Relaxed structures: CaSnSiO5

In CaSnSiO5, one Si atom in 4 was replaced by Ga, Ge or Nb. All runs used one cell of 32 atoms, in which the atoms and the lattice relaxed.

CaSnSiO5 (C2/c), relaxed in PBEsol (Quantum ESPRESSO):
{"group": "C2/c", "cell": {"a": 6.686, "b": 8.906, "c": 7.171, "beta": 113.44}, "sites": [["Ca", "4e", 0, 0.1615, 0.25], ["O", "4e", 0, 0.4091, 0.25], ["O", "8f", 0.1125, 0.2871, 0.6296], ["O", "8f", 0.1735, 0.0661, 0.9142], ["Si", "4e", 0, 0.1816, 0.75], ["Sn", "4b", 0, 0.5, 0]]}

Ga substituting for Si in CaSnSiO5 (C2/c), 1 in 4, spin-polarized, relaxed in PBEsol (Quantum ESPRESSO):
32
Lattice="-6.6717 0 0.0254 0.452 -4.4797 6.6947 0.452 4.4797 6.6947" pbc="T T T"
O -4.057 -0.787 1.69
O -0.033 -0.638 2.753
Sn -4.8 -0.027 3.373
O -2.888 0.577 4.02
O -4.425 -1.896 4.248
O -1.08 2.579 4.187
Ca -5.344 3.05 4.731
Si -5.524 -2.837 5.045
O -5.542 0.818 5.034
Si -2.138 1.642 5.029
Ca -2.318 -1.43 5.343
O -3.236 2.584 5.826
O 0.09 -1.9 5.862
O -4.773 -3.902 6.054
O -1.427 0.63 6.115
Sn -6.188 0.017 6.742
Sn -2.862 4.452 6.701
O -4.22 -0.454 7.125
O -0.957 3.842 7.295
O -2.382 -2.658 7.47
O -5.824 1.867 7.653
Ca -0.269 -3.062 8.372
Ga -3.605 -1.664 8.384
O -0.269 -0.812 8.372
Ca -3.605 1.463 8.384
Si -0.269 2.807 8.372
O -1.386 1.867 9.116
O -4.828 -2.658 9.299
O -2.989 -0.454 9.644
Sn -1.022 0.017 10.026
O -5.783 0.63 10.653
O -1.667 0.818 11.734

Ge substituting for Si in CaSnSiO5 (C2/c), 1 in 4, relaxed in PBEsol (Quantum ESPRESSO):
32
Lattice="-6.7122 0 -0.0045 0.4842 -4.4767 6.5986 0.4842 4.4767 6.5986" pbc="T T T"
O -4.074 -0.788 1.647
O -0.033 -0.613 2.739
Sn -4.806 -0.017 3.312
O -2.869 0.605 3.861
O -4.404 -1.92 4.132
O -1.077 2.57 4.164
Si -5.495 -2.857 4.941
Ca -2.111 -1.457 4.878
O -5.545 0.812 4.938
Si -2.169 1.62 4.951
Ca -5.553 3.019 5.015
O 0.125 -1.907 5.733
O -3.26 2.557 5.761
O -4.795 -3.871 6.031
O -1.468 0.575 6.012
Sn 0.467 -0.001 6.593
Sn -2.858 4.46 6.58
O -4.275 -0.493 7.08
O -0.918 3.863 7.158
O -2.404 -2.609 7.396
O -5.855 1.906 7.443
Ca -0.234 -3.047 8.248
Ge -3.59 -1.625 8.245
O -0.234 -0.819 8.248
Ca -3.59 1.481 8.245
Si -0.234 2.842 8.248
O -1.324 1.906 9.048
O -4.776 -2.609 9.095
O -2.905 -0.493 9.411
Sn -0.934 -0.001 9.902
O -5.711 0.575 10.478
O -1.635 0.812 11.552

Nb substituting for Si in CaSnSiO5 (C2/c), 1 in 4, relaxed in PBEsol (Quantum ESPRESSO):
32
Lattice="-6.754 0 -0.0288 0.5109 -4.5321 6.688 0.5109 4.5321 6.688" pbc="T T T"
O -4.093 -0.762 1.654
O -0.126 -0.675 2.835
Sn -4.86 -0.056 3.387
O -2.882 0.698 3.822
O -4.374 -1.972 4.171
O -1.091 2.632 4.278
Ca -1.953 -1.448 4.629
Si -5.467 -2.89 5.006
O -5.599 0.863 5.006
Si -2.209 1.642 4.99
Ca -5.724 3.084 5.367
O 0.169 -1.9 5.747
O -3.302 2.56 5.825
O -1.524 0.543 6.023
O -4.794 -3.834 6.174
Sn -2.816 4.476 6.609
Sn 0.412 0.004 6.658
O -4.317 -0.436 7.154
O -0.796 3.857 7.19
O -2.315 -2.715 7.514
O -5.856 1.903 7.568
Nb -3.583 -1.647 8.342
Ca -3.583 1.569 8.342
Ca -0.206 -3.132 8.356
O -0.206 -0.85 8.356
Si -0.206 2.856 8.356
O -1.309 1.903 9.116
O -4.851 -2.715 9.17
O -2.848 -0.436 9.529
Sn -0.823 0.004 10.055
O -5.642 0.543 10.661
O -1.566 0.863 11.678
